Orthorhombic ZrNbMo2N4 from first principles

ZrNbMo2N4 was derived from ZrNbW2N4 (Pmm2; itself made from NbN by substitution) by replacing W by Mo.

How was it computed?
Our DFT code relaxed the cell in r2SCAN, with our DFT code's soft PAW datasets, plane waves to 500 eV, Gaussian smearing of 0.1 eV. A copy was also relaxed with PBEsol (our DFT code).

Computing times, on virtual CPUs of a shared AMD EPYC server
Method | k-points | One run
r2SCAN (our DFT code) | 12×7×7 | 81 s on 1 CPU
PBEsol (our DFT code) | 12×7×7 | 63 s on 1 CPU
TM (VASP) | 12×7×7 | not given
SCAN (VASP) | 12×7×7 | not given
HSE06 (our DFT code) | 10×6×6 | 72 s on 4 CPUs
One run is the wall time to compute the 8-atom cell from scratch, at fixed geometry with those k-points, plus any analysis of its bands, orbitals and charges, which differs between methods.

The resistivity is only the part that phonons cause in a perfect, ordered crystal, by the Boltzmann equation with harmonic phonons and no thermal expansion. In tests, half of 74 compounds measured 1.1 to 2 times r2SCAN's value, or 1.2 to 2.1 times PBEsol's, in part from their defects. A quarter measured more, carbides often several times as much, and a few about a third less than was computed. The mean over directions is the inverse of the mean conductivity, and is near a polycrystal's value.

What does the calculation predict?
Property | r2SCAN | PBEsol
Formation energy (eV/atom) | −0.999 | −1.029
Volume per atom (Å³) | 10.60 | 10.37
Resistivity from phonons at 300 K (mean over directions), in μΩ cm | 38.3 | 33.4
Bulk modulus (GPa) | n/a | 337

It has no band gap in r2SCAN, and the states at the Fermi level are mainly Mo d and Nb d. It has none in HSE06 either.

What is known of its stability?
At 0 K, r2SCAN finds no imaginary vibration in a supercell of 128 atoms.

Where are the atoms?
data_ZrNbMo2N4
_symmetry_space_group_name_H-M 'Pmm2'
_symmetry_Int_Tables_number 25
_cell_length_a 2.966
_cell_length_b 5.61
_cell_length_c 5.096
_cell_angle_alpha 90
_cell_angle_beta 90
_cell_angle_gamma 90
loop_
_atom_site_label
_atom_site_fract_x
_atom_site_fract_y
_atom_site_fract_z
N1 0 0.2401 0.009
N2 0.5 0.2452 0.4894
Zr1 0.5 0.5 0.8317
Nb1 0 0 0.6694
Mo1 0 0.5 0.3367
Mo2 0.5 0 0.1654